Relaxed structures: AlP

The crystal structure of AlP was changed from zinc blende to wurtzite or P42/mnm. The composition was held, and the atoms and the lattice relaxed within each structure's symmetry.

AlP (P63mc), relaxed in r2SCAN:
{"group": "P6_3mc", "cell": {"a": 3.867, "c": 6.353}, "sites": [["Al", "2b", "1/3", "2/3", 0.0001], ["P", "2b", "1/3", "2/3", 0.3747]]}
